Relaxed structures: Ag2Au2TeSe

In Ag2Au2TeSe, every Ag atom was replaced by Na or Cu. Each began in the structure of Ag2Au2TeSe, and the atoms and the lattice relaxed within its symmetry.

Na2Au2TeSe (Amm2), held on the lattice of Ag2Au2TeSe, relaxed in PBE (VASP):
{"group": "Amm2", "cell": {"a": 8.079, "b": 4.609, "c": 8.47}, "sites": [["Au", "2a", 0, 0, 0.3388], ["Au", "2b", 0.5, 0, 0.6941], ["Na", "4c", 0.2599, 0, 0.0025], ["Se", "2b", 0.5, 0, 0.3027], ["Te", "2a", 0, 0, 0.6593]]}
